Relaxed structures from a DFT study of Si on O's site in PbTiO3 (P4mm)

They can include metastable forms and reference structures, such as a clean host or a free molecule. Learned potentials proposed many of the starting structures, and made any amorphous part.

A periodic cell (O35Pb12SiTi12, charge +4), relaxed in HSE06:
60
Lattice="7.6846 -3.8423 4.4826 3.8423 7.6846 -4.4826 -3.8423 7.6846 4.4826" pbc="T T T"
O 3.836 5.746 -2.79
Ti 5.755 5.829 -2.378
O 1.968 5.835 -0.588
O 5.773 5.814 -0.648
O 1.915 9.558 -0.558
O 1.851 1.95 -0.446
Pb 7.743 3.957 0.03
Pb 3.879 4.063 -0.044
Pb -0.012 7.737 0.212
Pb 3.769 7.698 0.192
Pb 0.031 11.467 0.199
Pb 3.807 11.492 0.199
Pb 7.58 7.463 0.354
Ti 1.689 1.942 1.435
O 5.743 -0.006 1.547
O 3.815 1.947 1.504
O 1.878 0.052 1.634
O 1.857 3.83 1.59
O 5.757 3.853 1.566
Ti 5.928 1.936 1.663
O 7.709 1.902 1.728
O -0.084 1.964 1.652
O 9.597 3.847 1.677
O 3.81 5.745 1.682
O -0.091 5.778 1.69
O 1.901 7.691 1.743
O 7.643 5.716 1.772
O 5.737 7.655 1.809
O -0.017 9.578 1.841
O 3.843 9.587 1.789
O 1.922 11.49 1.751
Ti 1.873 5.711 2.119
Ti 9.64 1.942 2.167
Ti 5.687 5.701 2.21
Ti 9.559 5.735 2.207
Ti -1.897 9.634 2.247
Ti 1.956 9.606 2.267
Ti 5.756 9.583 2.279
Si 3.703 1.922 3.147
O 5.32 1.904 3.503
O 1.878 5.694 3.844
O 5.647 -1.817 3.891
O 5.68 5.677 3.943
O -1.936 5.71 3.974
O 1.991 9.608 4.035
O 5.761 9.596 4.005
Pb 0.067 7.493 4.433
Pb 7.441 0.167 4.541
Pb 7.537 11.372 4.519
Pb 3.964 7.581 4.558
Pb 3.809 4.058 4.869
O -0.024 5.766 6.116
O 5.69 0.005 6.213
O 3.79 1.931 6.265
O 1.894 3.852 6.281
O 5.701 3.874 6.306
O 3.824 5.812 6.268
O 5.76 7.654 6.255
Ti 1.86 5.824 6.648
Ti 5.692 1.912 6.735

A periodic cell (O35Pb12SiTi12, charge +3, net moment 1 μB), relaxed in HSE06:
60
Lattice="7.6846 -3.8423 4.4826 3.8423 7.6846 -4.4826 -3.8423 7.6846 4.4826" pbc="T T T"
O 3.807 5.723 -2.839
Ti 5.736 5.681 -2.405
O 5.722 5.712 -0.672
O 1.889 9.584 -0.656
O 1.977 5.762 -0.559
O 2.05 2.044 -0.517
Pb 3.946 3.96 0.047
Pb 7.608 3.842 0.131
Pb 0.016 7.707 0.147
Pb 3.816 7.673 0.114
Pb 7.637 7.663 0.141
Pb 0.001 11.455 0.087
Pb 3.819 11.494 0.118
Ti 1.587 1.599 1.28
O 1.89 -0.137 1.556
O -0.148 1.9 1.567
O 1.925 11.483 1.648
O 5.701 0.021 1.722
O 5.74 3.844 1.724
O 9.555 3.803 1.658
O 0.028 5.716 1.702
O 3.839 5.793 1.669
O 7.619 5.769 1.673
O 1.924 7.695 1.689
O 5.759 7.711 1.683
O 0.011 9.62 1.711
O 3.861 9.611 1.671
O 7.668 1.885 1.775
O 3.774 2.004 1.939
O 2.034 3.784 1.945
Ti 9.508 5.733 2.105
Ti 5.8 1.934 2.195
Ti 9.601 1.908 2.195
Ti 1.929 5.812 2.156
Ti 5.728 5.771 2.187
Ti 1.936 9.601 2.171
Ti 5.739 9.591 2.176
Ti -1.852 9.681 2.205
Si 2.708 2.694 3.03
O 5.633 -1.894 3.908
O 5.817 1.915 3.928
O -1.879 5.65 3.895
O 5.754 5.78 3.915
O 1.921 5.855 3.884
O 1.911 9.612 3.896
O 5.723 9.582 3.916
Pb 7.388 11.245 4.426
Pb 7.468 0.146 4.506
Pb 0.15 7.498 4.509
Pb 3.846 7.707 4.663
Pb 4.005 4.018 4.933
O 5.708 0.004 6.123
O -0.003 5.716 6.114
O 1.959 3.852 6.241
O 5.769 7.68 6.217
O 3.843 1.972 6.255
O 5.815 3.876 6.305
O 3.866 5.811 6.32
Ti 5.764 1.88 6.666
Ti 1.863 5.769 6.677

A periodic cell (O35Pb12SiTi12, charge +2), relaxed in HSE06:
60
Lattice="7.6846 -3.8423 4.4826 3.8423 7.6846 -4.4826 -3.8423 7.6846 4.4826" pbc="T T T"
O 3.803 5.723 -2.825
Ti 5.739 5.676 -2.401
O 5.737 5.727 -0.67
O 1.883 9.575 -0.663
O 1.961 5.745 -0.557
O 2.092 2.084 -0.517
Pb 7.597 3.83 0.135
Pb 3.912 3.928 0.083
Pb 3.809 7.667 0.101
Pb 7.648 7.676 0.132
Pb -0.009 11.444 0.102
Pb 3.826 11.505 0.123
Pb 0.009 7.707 0.18
Ti 1.58 1.592 1.282
O 1.884 -0.164 1.522
O -0.177 1.881 1.544
O 7.621 5.776 1.646
O 5.767 7.725 1.645
O 5.693 0.021 1.742
O 5.748 3.848 1.734
O 9.536 3.793 1.655
O 0.032 5.705 1.715
O 3.842 5.798 1.675
O 1.924 7.683 1.688
O 0.024 9.632 1.698
O 3.865 9.606 1.651
O 1.942 11.48 1.654
O 7.654 1.874 1.771
O 3.783 1.985 1.891
O 2.021 3.782 1.899
Ti 9.504 5.734 2.095
Ti 5.769 1.94 2.207
Ti 9.591 1.894 2.199
Ti 1.934 5.774 2.164
Ti 5.738 5.787 2.162
Ti 1.929 9.589 2.167
Ti 5.743 9.598 2.175
Ti -1.879 9.655 2.225
Si 2.635 2.61 3.015
O 5.611 -1.899 3.926
O 5.808 1.934 3.944
O -1.867 5.631 3.913
O 1.937 5.831 3.894
O 5.805 5.836 3.88
O 1.915 9.604 3.891
O 5.701 9.567 3.91
Pb 7.398 11.245 4.445
Pb 7.481 0.142 4.526
Pb 0.141 7.511 4.529
Pb 3.847 7.694 4.69
Pb 3.985 3.998 4.862
O 5.706 0.007 6.122
O 0.005 5.714 6.114
O 5.777 7.686 6.197
O 3.852 1.98 6.283
O 1.96 3.857 6.261
O 5.865 3.875 6.402
O 3.865 5.853 6.428
Ti 5.769 1.898 6.688
Ti 1.882 5.771 6.699

A periodic cell (O35Pb12SiTi12, charge +1, net moment 1 μB), relaxed in HSE06:
60
Lattice="7.6846 -3.8423 4.4826 3.8423 7.6846 -4.4826 -3.8423 7.6846 4.4826" pbc="T T T"
O 3.853 5.76 -2.866
Ti 5.751 5.821 -2.426
O 1.963 5.831 -0.689
O 5.769 5.861 -0.702
O 2.051 9.59 -0.685
O 1.95 1.962 -0.605
Pb 3.934 3.974 0.03
Pb 7.651 3.852 0.113
Pb 0.004 11.501 0.12
Pb 3.76 7.645 0.178
Pb 0.002 7.678 0.151
Pb 7.691 7.641 0.269
Pb 3.801 11.527 0.269
O 1.935 -0.003 1.502
O -0.023 1.948 1.468
Ti 1.92 1.926 1.496
O 3.845 1.93 1.505
O 1.919 3.859 1.518
O 5.742 -0.006 1.636
O 9.607 3.858 1.615
O -0.007 5.742 1.642
O 7.664 1.916 1.687
O 5.759 3.868 1.661
O 3.846 5.747 1.707
O 7.677 5.792 1.689
O 1.895 7.666 1.728
O 0.005 9.604 1.683
O 1.951 11.515 1.664
O 5.755 7.655 1.914
O 3.813 9.58 1.876
Ti 5.707 1.937 2.072
Ti 9.582 1.927 2.068
Ti 1.914 5.701 2.127
Ti 9.654 5.747 2.076
Ti 5.751 5.759 2.234
Ti 1.925 9.588 2.205
Ti 5.745 9.582 2.266
O 5.65 1.923 3.802
O 1.899 5.643 3.848
O 5.627 -1.767 3.905
Si 1.915 1.917 3.946
O -1.782 5.627 3.925
O 1.902 9.623 3.924
O 5.749 5.678 3.962
O 5.747 9.597 4.034
Pb 7.572 0.12 4.478
Pb 0.125 7.592 4.496
Pb 7.563 11.42 4.488
Pb 3.849 7.686 4.623
Pb 3.892 3.861 4.719
O 5.734 0.017 6.095
O 0.011 5.738 6.096
O 5.788 3.829 6.239
O 3.841 5.772 6.241
O 5.769 7.673 6.165
O 3.871 1.926 6.406
O 1.913 3.864 6.41
Ti 5.781 5.777 6.623
Ti 5.775 1.902 6.689
Ti 1.906 5.776 6.668

A periodic cell (O35Pb12SiTi12, net moment 2 μB), relaxed in HSE06:
60
Lattice="7.6846 -3.8423 4.4826 3.8423 7.6846 -4.4826 -3.8423 7.6846 4.4826" pbc="T T T"
O 3.844 5.767 -2.863
Ti 5.759 5.811 -2.417
O 1.957 5.835 -0.692
O 5.753 5.897 -0.69
O 2.052 9.573 -0.668
O 1.942 1.956 -0.62
Pb 3.92 3.961 0.03
Pb 7.667 3.852 0.123
Pb 0.003 11.511 0.137
Pb 7.682 7.64 0.183
Pb 0.005 7.683 0.156
Pb 3.791 7.661 0.17
Pb 3.81 11.526 0.187
O 1.919 -0.008 1.474
O -0.022 1.935 1.475
O 3.848 1.932 1.494
O 1.916 3.876 1.472
O 5.754 -0.004 1.645
Ti 1.911 1.921 1.556
O 9.612 3.853 1.614
O -0.007 5.752 1.65
O 7.667 1.922 1.672
O 5.753 3.863 1.652
O 3.849 5.744 1.705
O 7.683 5.749 1.738
O 1.896 7.668 1.732
O 0.003 9.596 1.68
O 1.906 11.524 1.73
O 5.764 7.645 1.915
O 3.808 9.586 1.875
Ti 5.712 1.935 2.063
Ti 9.591 1.935 2.065
Ti 1.918 5.715 2.113
Ti 9.639 5.757 2.091
Ti 5.767 5.758 2.234
Ti 1.928 9.605 2.209
Ti 5.744 9.578 2.242
O 5.652 1.93 3.793
O 1.905 5.628 3.837
O 5.698 -1.83 3.914
O -1.838 5.689 3.934
O 1.908 9.612 3.93
Si 1.919 1.913 3.962
O 5.75 5.677 3.962
O 5.745 9.597 4.014
Pb 7.582 0.107 4.504
Pb 0.103 7.595 4.517
Pb 7.582 11.44 4.48
Pb 3.85 7.686 4.623
Pb 3.866 3.844 4.695
O 5.775 0.011 6.166
O 5.783 3.828 6.226
O 0.008 5.782 6.159
O 3.841 5.77 6.216
O 5.767 7.675 6.155
O 3.869 1.922 6.387
O 1.909 3.866 6.39
Ti 5.775 5.764 6.615
Ti 5.757 1.9 6.693
Ti 1.908 5.758 6.673

A periodic cell (O35Pb12SiTi12, charge -1, net moment 1 μB), relaxed in HSE06:
60
Lattice="7.6846 -3.8423 4.4826 3.8423 7.6846 -4.4826 -3.8423 7.6846 4.4826" pbc="T T T"
O 3.841 5.771 -2.852
Ti 5.767 5.796 -2.435
O 1.864 5.753 -0.718
O 5.765 5.905 -0.707
O 2.06 9.58 -0.698
O 1.942 1.969 -0.626
Pb 3.895 3.972 0.044
Pb 3.836 7.724 0.044
Pb 7.665 3.857 0.107
Pb -0.002 11.494 0.132
Pb 0.007 7.681 0.189
Pb 7.683 7.673 0.166
Pb 3.816 11.512 0.185
O 1.921 -0.016 1.449
O -0.039 1.93 1.441
O 3.85 1.938 1.46
O 1.897 3.879 1.453
O 5.74 -0.007 1.622
Ti 1.9 1.921 1.594
O 7.658 1.906 1.625
O 9.602 3.846 1.61
O 5.768 3.86 1.64
O -0.012 5.73 1.64
O 7.684 5.748 1.704
O 0.011 9.62 1.677
O 1.916 11.52 1.73
O 3.847 5.693 1.787
O 1.843 7.666 1.803
O 5.764 7.645 1.881
O 3.798 9.571 1.878
Ti 5.711 1.929 2.02
Ti 9.577 1.916 2.049
Ti 1.934 5.732 2.121
Ti 9.623 5.769 2.056
Ti 5.77 5.771 2.227
Ti 1.926 9.591 2.224
Ti 5.744 9.579 2.222
O 5.628 1.927 3.755
O 1.888 5.605 3.846
O 5.681 -1.845 3.912
O -1.836 5.682 3.941
O 5.839 5.743 3.947
O 1.904 9.625 3.946
Si 1.908 1.915 3.954
O 5.752 9.586 3.988
Pb 7.609 0.105 4.488
Pb 0.084 7.603 4.5
Pb 7.589 11.443 4.479
Pb 3.825 3.777 4.551
Pb 3.853 7.648 4.618
O 0.007 5.779 6.148
O 5.773 7.673 6.117
O 5.764 0.014 6.153
O 5.838 3.83 6.284
O 3.839 5.813 6.271
O 3.883 1.928 6.375
O 1.901 3.867 6.386
Ti 5.752 5.743 6.613
Ti 5.762 1.908 6.699
Ti 1.916 5.752 6.67

A periodic cell (O35Pb12SiTi12, charge -2), relaxed in HSE06:
60
Lattice="7.6846 -3.8423 4.4826 3.8423 7.6846 -4.4826 -3.8423 7.6846 4.4826" pbc="T T T"
O 3.836 5.776 -2.843
Ti 5.781 5.788 -2.423
O 1.875 5.774 -0.713
O 5.754 5.929 -0.691
O 2.062 9.566 -0.672
O 1.942 1.964 -0.636
Pb 7.63 7.708 0.047
Pb 7.683 3.875 0.122
Pb 3.887 3.953 0.053
Pb 3.865 7.72 0.055
Pb 0.01 11.511 0.149
Pb 3.864 11.47 0.07
Pb 0.015 7.684 0.193
O 1.896 3.892 1.445
O 1.914 -0.023 1.452
O -0.039 1.917 1.461
O 3.854 1.941 1.468
O 5.751 -0.001 1.641
O 7.663 1.915 1.626
O 9.606 3.844 1.613
O 5.761 3.861 1.643
O -0.009 5.746 1.65
Ti 1.896 1.92 1.69
O 0.009 9.609 1.678
O 3.851 5.695 1.783
O 7.688 5.71 1.769
O 1.854 7.671 1.795
O 1.873 11.527 1.795
O 5.767 7.637 1.906
O 3.799 9.582 1.9
Ti 5.717 1.934 2.025
Ti 9.59 1.929 2.05
Ti 1.937 5.741 2.114
Ti 9.614 5.783 2.08
Ti 5.786 5.772 2.242
Ti 1.934 9.611 2.229
Ti 5.746 9.583 2.221
O 5.639 1.936 3.758
O 1.891 5.601 3.839
O 5.744 -1.892 3.925
Si 1.914 1.912 4.004
O -1.879 5.737 3.956
O 5.824 5.735 3.969
O 1.905 9.616 3.955
O 5.749 9.587 3.997
Pb 7.603 0.088 4.524
Pb 0.064 7.602 4.532
Pb 7.609 11.468 4.478
Pb 3.804 3.778 4.559
Pb 3.857 7.665 4.619
O 5.772 7.678 6.122
O 5.814 0.011 6.238
O 0.012 5.822 6.219
O 3.84 5.811 6.246
O 5.825 3.829 6.268
O 3.88 1.924 6.387
O 1.91 3.869 6.391
Ti 5.753 5.74 6.607
Ti 5.745 1.906 6.712
Ti 1.919 5.743 6.683

A periodic cell (O35Pb12SiTi12, charge +1, net moment 3 μB), relaxed in HSE06:
60
Lattice="7.6846 -3.8423 4.4826 3.8423 7.6846 -4.4826 -3.8423 7.6846 4.4826" pbc="T T T"
O 3.838 5.763 -2.834
Ti 5.759 5.813 -2.408
O 1.944 5.822 -0.653
O 5.759 5.871 -0.68
O 2.031 9.588 -0.651
O 1.934 1.933 -0.572
Pb 3.968 3.99 0.026
Pb 7.661 3.858 0.15
Pb 3.769 7.645 0.157
Pb 7.699 7.615 0.17
Pb 0.003 7.69 0.153
Pb 0.015 11.5 0.154
Pb 3.785 11.544 0.163
Ti 1.924 1.933 1.385
O 1.92 0.008 1.503
O -0.001 1.933 1.508
O 3.836 1.93 1.512
O 1.92 3.855 1.499
O 9.61 3.847 1.648
O 5.754 -0.012 1.657
O 7.664 1.917 1.695
O 5.751 3.867 1.667
O -0.015 5.756 1.657
O 3.851 5.751 1.698
O 7.685 5.756 1.741
O 1.901 7.671 1.724
O -0.006 9.597 1.706
O 1.91 11.526 1.721
O 3.836 9.59 1.817
O 5.763 7.671 1.852
Ti 5.715 1.933 2.079
Ti 9.588 1.928 2.104
Ti 1.914 5.715 2.107
Ti 9.642 5.755 2.11
Ti 5.768 5.777 2.229
Ti 1.942 9.603 2.198
Ti 5.746 9.583 2.284
O 5.666 1.925 3.807
O 1.908 5.652 3.832
O 5.708 -1.865 3.907
Si 1.919 1.907 3.911
O -1.871 5.705 3.919
O 1.93 9.608 3.917
O 5.753 5.713 3.958
O 5.742 9.591 4.023
Pb 7.546 0.135 4.505
Pb 0.136 7.564 4.51
Pb 7.569 11.428 4.513
Pb 3.84 7.68 4.64
Pb 3.883 3.873 4.671
O 5.769 0.01 6.164
O 5.774 3.845 6.223
O 0.009 5.774 6.154
O 3.851 5.763 6.221
O 5.763 7.663 6.191
O 3.84 1.925 6.331
O 1.915 3.838 6.331
Ti 5.778 5.769 6.62
Ti 5.74 1.909 6.679
Ti 1.911 5.742 6.668

A periodic cell (O35Pb12SiTi12, charge +6), relaxed in DD-RSH-CAM:
60
Lattice="7.6846 -3.8423 4.4826 3.8423 7.6846 -4.4826 -3.8423 7.6846 4.4826" pbc="T T T"
O 3.779 5.781 -2.843
Ti 5.678 5.79 -2.441
Ti 2.024 9.572 -2.316
O 5.691 5.767 -0.727
O 1.926 5.884 -0.629
O 2 9.562 -0.603
O 1.904 1.982 -0.435
Pb 7.64 3.941 0.048
Pb 3.923 4.08 -0.041
Pb 11.369 3.776 0.08
Pb 3.692 7.707 0.079
Pb -0.009 7.765 0.129
Pb 3.745 11.572 0.15
Pb -0.06 11.492 0.318
Ti 1.887 2.056 1.413
O 1.937 3.899 1.625
O 7.648 1.942 1.715
O -0.007 2.035 1.696
O 9.537 3.919 1.695
O 5.774 3.953 1.663
O -0.069 5.749 1.729
O 3.83 5.876 1.673
O 1.854 7.709 1.691
O 1.882 11.518 1.652
O 5.65 0.036 1.797
O 1.936 0.099 1.808
O 3.773 1.939 1.816
O 7.651 6.072 1.819
O 5.977 7.75 1.814
Si 7.658 7.739 1.758
O -0.088 9.627 1.765
O 3.837 9.57 1.784
Ti 9.528 1.983 2.131
Ti 5.777 2.055 2.085
Ti 1.891 5.77 2.129
Ti 5.625 5.743 2.21
Ti 1.902 9.6 2.195
Ti -1.859 5.906 2.278
Ti 5.619 9.719 2.318
Pb 3.754 0.099 3.331
O 5.756 2.006 3.803
O 5.739 -1.888 3.873
O 5.585 5.68 3.923
O 1.893 5.79 3.85
O 1.897 9.639 3.907
O -1.814 5.808 3.993
O 5.651 9.724 4.032
Pb 0.186 7.596 4.42
Pb 7.475 0.241 4.451
Pb 3.904 3.947 4.606
Pb 3.831 7.723 4.654
O 5.495 0.065 6.248
O -0.01 5.826 6.24
O 3.844 5.797 6.218
O 1.946 3.816 6.263
O 5.651 3.877 6.304
O 5.734 7.683 6.266
O 3.809 1.721 6.368
Ti 1.96 5.731 6.654
Ti 5.72 5.815 6.716

A periodic cell (O35Pb12SiTi12, charge +5, net moment 1 μB), relaxed in DD-RSH-CAM:
60
Lattice="7.6846 -3.8423 4.4826 3.8423 7.6846 -4.4826 -3.8423 7.6846 4.4826" pbc="T T T"
O 3.844 5.746 -2.804
Ti 5.75 5.853 -2.386
O 5.806 5.856 -0.663
O 1.979 5.836 -0.638
O 1.919 9.566 -0.62
O 1.878 1.958 -0.463
Pb 7.76 3.989 -0.007
Pb 3.857 4.096 -0.041
Pb -0.01 7.715 0.208
Pb 3.725 7.705 0.206
Pb 0.062 11.464 0.198
Pb 3.778 11.479 0.223
Pb 7.534 7.484 0.402
Ti 1.703 1.953 1.363
O 5.74 -0.006 1.534
O 5.751 3.848 1.544
O 1.869 0.063 1.631
Ti 5.983 1.935 1.581
O -0.082 1.981 1.601
O 1.873 3.825 1.606
O 3.744 1.938 1.725
O 7.733 1.899 1.666
O 9.595 3.856 1.654
O 7.633 5.745 1.702
O -0.084 5.77 1.704
O 3.807 5.751 1.661
O 1.898 7.696 1.747
O 5.748 7.663 1.8
O -0.027 9.565 1.838
O 3.825 9.584 1.841
O 1.914 11.477 1.759
Ti 9.649 1.944 2.128
Ti 1.863 5.692 2.125
Ti 5.666 5.672 2.189
Ti 9.583 5.735 2.159
Ti -1.878 9.638 2.221
Ti 1.947 9.596 2.285
Ti 5.747 9.578 2.305
Si 3.939 1.926 3.313
O 5.532 1.908 3.506
O 1.903 5.674 3.841
O 5.581 -1.76 3.861
O 5.627 5.622 3.906
O -1.921 5.696 3.97
O 5.772 9.589 4.014
O 1.935 9.6 4.057
Pb 0.064 7.468 4.437
Pb 7.408 0.185 4.515
Pb 3.984 7.545 4.524
Pb 7.538 11.357 4.515
Pb 3.767 4.026 4.939
O -0.03 5.766 6.101
O 5.659 0.024 6.162
O 3.818 5.778 6.221
O 5.758 7.629 6.238
O 3.79 1.939 6.318
O 1.896 3.847 6.279
O 5.681 3.866 6.274
Ti 1.833 5.848 6.633
Ti 5.697 1.91 6.738

A periodic cell (O35Pb12SiTi12, charge +4), relaxed in DD-RSH-CAM:
60
Lattice="7.6846 -3.8423 4.4826 3.8423 7.6846 -4.4826 -3.8423 7.6846 4.4826" pbc="T T T"
O 3.834 5.744 -2.791
Ti 5.752 5.833 -2.383
O 5.77 5.822 -0.664
O 1.961 5.841 -0.608
O 1.907 9.553 -0.58
O 1.838 1.955 -0.441
Pb 7.749 3.967 0.037
Pb 3.872 4.079 -0.035
Pb -0.007 7.743 0.239
Pb 3.757 7.696 0.211
Pb 0.038 11.462 0.223
Pb 3.804 11.493 0.227
Pb 7.586 7.483 0.364
Ti 1.686 1.941 1.429
O 5.749 -0.015 1.538
O 3.815 1.947 1.486
O 5.762 3.861 1.544
O 1.874 0.046 1.626
Ti 5.932 1.936 1.63
O -0.091 1.967 1.638
O 1.847 3.839 1.583
O 7.714 1.902 1.711
O 9.596 3.848 1.679
O 3.808 5.744 1.677
O -0.092 5.78 1.706
O 1.9 7.695 1.744
O 7.646 5.728 1.754
O 5.741 7.661 1.8
O 3.84 9.585 1.808
O 1.921 11.482 1.759
O -0.021 9.577 1.857
Ti 1.873 5.708 2.118
Ti 9.634 1.943 2.16
Ti 5.691 5.702 2.197
Ti 9.561 5.736 2.198
Ti -1.902 9.634 2.263
Ti 1.956 9.603 2.277
Ti 5.758 9.58 2.287
Si 3.713 1.932 3.117
O 5.318 1.911 3.453
O 1.882 5.689 3.83
O 5.643 -1.809 3.878
O 5.676 5.666 3.912
O -1.936 5.697 3.982
O 1.99 9.604 4.036
O 5.771 9.591 3.999
Pb 0.07 7.477 4.45
Pb 7.53 11.362 4.533
Pb 7.44 0.172 4.562
Pb 3.974 7.569 4.571
Pb 3.814 4.039 4.892
O -0.022 5.766 6.123
O 5.69 0.013 6.216
O 3.797 1.934 6.286
O 1.896 3.847 6.282
O 5.702 3.876 6.322
O 3.83 5.803 6.265
O 5.761 7.645 6.262
Ti 1.862 5.823 6.651
Ti 5.695 1.91 6.754

A periodic cell (O35Pb12SiTi12, charge +3, net moment 1 μB), relaxed in DD-RSH-CAM:
60
Lattice="7.6846 -3.8423 4.4826 3.8423 7.6846 -4.4826 -3.8423 7.6846 4.4826" pbc="T T T"
O 3.8 5.714 -2.838
Ti 5.733 5.684 -2.412
O 5.714 5.704 -0.689
O 1.885 9.585 -0.67
O 1.979 5.77 -0.57
O 2.037 2.028 -0.517
Pb 3.955 3.973 0.045
Pb 7.609 3.846 0.142
Pb 3.815 7.674 0.136
Pb -0.003 11.446 0.105
Pb 3.814 11.491 0.134
Pb 0.015 7.714 0.157
Pb 7.635 7.66 0.159
Ti 1.577 1.587 1.281
O 1.893 -0.152 1.558
O -0.162 1.902 1.568
O 1.922 11.481 1.642
O 5.705 0.018 1.72
O 5.748 3.845 1.72
O 9.551 3.797 1.66
O 0.025 5.724 1.703
O 3.843 5.799 1.668
O 7.622 5.771 1.668
O 1.926 7.701 1.685
O 5.762 7.713 1.695
O 0.003 9.616 1.723
O 3.864 9.612 1.684
O 7.67 1.882 1.769
O 3.789 2.026 1.939
O 2.053 3.803 1.941
Ti 9.514 5.731 2.101
Ti 1.928 5.823 2.148
Ti 5.81 1.932 2.19
Ti 9.598 1.904 2.197
Ti 5.734 5.771 2.185
Ti 1.936 9.605 2.171
Ti 5.741 9.592 2.179
Ti -1.855 9.677 2.218
Si 2.732 2.724 3.005
O 5.632 -1.888 3.895
O 5.829 1.904 3.91
O -1.877 5.647 3.884
O 5.752 5.771 3.9
O 1.911 5.868 3.864
O 1.916 9.617 3.882
O 5.734 9.587 3.908
Pb 7.377 11.235 4.446
Pb 7.454 0.148 4.523
Pb 0.153 7.484 4.523
Pb 3.852 7.705 4.675
Pb 3.998 4.009 4.957
O 5.707 0.01 6.123
O 0.002 5.711 6.114
O 1.963 3.851 6.241
O 5.762 7.671 6.23
O 3.843 1.975 6.251
O 5.801 3.876 6.292
O 3.865 5.798 6.304
Ti 5.762 1.88 6.667
Ti 1.861 5.766 6.677

A periodic cell (O35Pb12SiTi12, charge +2), relaxed in DD-RSH-CAM:
60
Lattice="7.6846 -3.8423 4.4826 3.8423 7.6846 -4.4826 -3.8423 7.6846 4.4826" pbc="T T T"
O 3.795 5.715 -2.822
Ti 5.736 5.678 -2.402
O 5.732 5.717 -0.682
O 1.868 9.575 -0.678
O 1.962 5.755 -0.568
O 2.078 2.068 -0.503
Pb 7.601 3.831 0.142
Pb 3.92 3.933 0.077
Pb 3.809 7.677 0.12
Pb 7.649 7.688 0.148
Pb -0.018 11.433 0.118
Pb 3.829 11.5 0.145
Pb 0.002 7.719 0.192
Ti 1.556 1.567 1.276
O 1.881 -0.178 1.536
O -0.19 1.877 1.552
O 7.624 5.781 1.634
O 5.697 0.016 1.741
O 5.757 3.849 1.727
O 9.531 3.784 1.657
O 0.028 5.716 1.715
O 3.847 5.807 1.668
O 1.925 7.691 1.68
O 5.769 7.728 1.651
O 0.016 9.63 1.713
O 3.867 9.607 1.666
O 1.94 11.479 1.65
O 7.658 1.87 1.764
O 3.804 2.013 1.874
O 2.045 3.808 1.876
Ti 9.507 5.731 2.091
Ti 5.782 1.938 2.2
Ti 9.589 1.889 2.196
Ti 1.934 5.791 2.155
Ti 5.747 5.789 2.156
Ti -1.887 9.648 2.248
Ti 1.93 9.596 2.165
Ti 5.746 9.599 2.17
Si 2.647 2.632 2.969
O 5.611 -1.891 3.922
O 5.818 1.923 3.923
O -1.861 5.631 3.908
O 1.925 5.843 3.872
O 5.812 5.837 3.86
O 1.922 9.604 3.876
O 5.712 9.564 3.896
Pb 7.464 0.148 4.547
Pb 0.148 7.491 4.549
Pb 7.381 11.226 4.457
Pb 3.858 7.689 4.708
Pb 3.971 3.983 4.885
O 5.705 0.014 6.126
O 0.01 5.707 6.119
O 5.771 7.673 6.216
O 3.855 1.98 6.279
O 1.961 3.857 6.264
O 5.859 3.877 6.399
O 3.866 5.847 6.424
Ti 5.766 1.902 6.694
Ti 1.886 5.767 6.707

A periodic cell (O35Pb12SiTi12, charge +1, net moment 1 μB), relaxed in DD-RSH-CAM:
60
Lattice="7.6846 -3.8423 4.4826 3.8423 7.6846 -4.4826 -3.8423 7.6846 4.4826" pbc="T T T"
O 3.852 5.762 -2.872
Ti 5.751 5.825 -2.444
O 1.952 5.831 -0.708
O 5.764 5.868 -0.734
O 2.048 9.587 -0.709
O 1.948 1.963 -0.598
Pb 3.93 3.97 0.037
Pb 7.651 3.85 0.124
Pb 0.001 11.493 0.137
Pb 3.757 7.645 0.198
Pb -0.002 7.684 0.174
Pb 7.687 7.638 0.297
Pb 3.802 11.528 0.297
O 1.935 -0.003 1.482
O -0.019 1.947 1.468
Ti 1.925 1.929 1.472
O 3.845 1.933 1.497
O 1.919 3.862 1.498
O 5.74 -0.011 1.637
O 9.608 3.858 1.611
O -0.011 5.739 1.645
O 7.662 1.916 1.675
O 5.759 3.871 1.658
O 3.848 5.744 1.706
O 7.675 5.794 1.681
O 1.892 7.667 1.73
O 0.003 9.607 1.7
O 1.952 11.512 1.66
O 5.755 7.653 1.914
O 3.813 9.579 1.879
Ti 5.708 1.937 2.063
Ti 9.58 1.925 2.064
Ti 1.913 5.699 2.117
Ti 9.658 5.748 2.066
Ti 5.75 5.762 2.234
Ti 1.927 9.586 2.21
Ti 5.745 9.581 2.274
O 5.657 1.925 3.779
O 1.898 5.636 3.825
O 5.624 -1.764 3.904
Si 1.917 1.92 3.934
O -1.78 5.621 3.921
O 5.755 5.676 3.948
O 1.904 9.621 3.917
O 5.751 9.595 4.029
Pb 7.576 0.119 4.487
Pb 0.125 7.595 4.503
Pb 7.565 11.423 4.496
Pb 3.855 7.686 4.643
Pb 3.894 3.867 4.749
O 5.735 0.022 6.095
O 0.017 5.736 6.091
O 5.769 7.668 6.17
O 5.79 3.832 6.253
O 3.842 5.774 6.254
O 3.872 1.923 6.406
O 1.912 3.866 6.412
Ti 5.779 5.776 6.638
Ti 5.774 1.903 6.699
Ti 1.906 5.775 6.682
